Relaxed structures: CsCdBr3

In CsCdBr3, every Cd atom was replaced by Mg, Ti or V. Each began in the structure of CsCdBr3, and the atoms and the lattice relaxed within its symmetry.

CsCdBr3 (P63/mmc), relaxed in PBEsol (VASP):
{"group": "P6_3/mmc", "cell": {"a": 7.629, "c": 6.711}, "sites": [["Br", "6h", 0.1668, 0.3336, 0.25], ["Cd", "2a", 0, 0, 0], ["Cs", "2d", "1/3", "2/3", 0.75]]}

CsMgBr3 (P63/mmc), relaxed in PBEsol (VASP):
{"group": "P6_3/mmc", "cell": {"a": 7.554, "c": 6.467}, "sites": [["Br", "6h", 0.1615, 0.323, 0.25], ["Cs", "2d", "1/3", "2/3", 0.75], ["Mg", "2a", 0, 0, 0]]}

CsMgBr3 (P63/mmc), relaxed in LDA (CP2K):
{"group": "P6_3/mmc", "cell": {"a": 7.348, "c": 6.45}, "sites": [["Br", "6h", 0.1665, 0.3331, 0.25], ["Cs", "2d", "1/3", "2/3", 0.75], ["Mg", "2a", 0, 0, 0]]}

CsTiBr3 (P63/mmc), spin-polarized, unstable to distortion according to a learned potential, relaxed in PBEsol (VASP):
{"group": "P6_3/mmc", "cell": {"a": 7.693, "c": 5.848}, "sites": [["Br", "6h", 0.1644, 0.3288, 0.25], ["Cs", "2d", "1/3", "2/3", 0.75], ["Ti", "2a", 0, 0, 0]]}

CsTiBr3 (P63/mmc), spin-polarized, unstable to distortion according to a learned potential, relaxed in LDA (CP2K):
{"group": "P6_3/mmc", "cell": {"a": 7.504, "c": 5.794}, "sites": [["Br", "6h", 0.1671, 0.3343, 0.25], ["Cs", "2d", "1/3", "2/3", 0.75], ["Ti", "2a", 0, 0, 0]]}

CsVBr3 (P63/mmc), spin-polarized, relaxed in PBEsol (VASP):
{"group": "P6_3/mmc", "cell": {"a": 7.457, "c": 6.384}, "sites": [["Br", "6h", 0.159, 0.3181, 0.25], ["Cs", "2d", "1/3", "2/3", 0.75], ["V", "2a", 0, 0, 0]]}

CsVBr3 (P63/mmc), spin-polarized, relaxed in LDA (CP2K):
{"group": "P6_3/mmc", "cell": {"a": 7.352, "c": 5.97}, "sites": [["Br", "6h", 0.1625, 0.325, 0.25], ["Cs", "2d", "1/3", "2/3", 0.75], ["V", "2a", 0, 0, 0]]}

CsVBr3 (P63/mmc), held on the lattice of CsCdBr3, spin-polarized, relaxed in PBEsol (VASP):
{"group": "P6_3/mmc", "cell": {"a": 7.629, "c": 6.711}, "sites": [["Br", "6h", 0.153, 0.306, 0.25], ["Cs", "2d", "1/3", "2/3", 0.75], ["V", "2a", 0, 0, 0]]}

CsVBr3 (P63/mmc), held on the lattice of CsCdBr3, spin-polarized, relaxed in LDA (CP2K):
{"group": "P6_3/mmc", "cell": {"a": 7.454, "c": 6.602}, "sites": [["Br", "6h", 0.1563, 0.3125, 0.25], ["Cs", "2d", "1/3", "2/3", 0.75], ["V", "2a", 0, 0, 0]]}
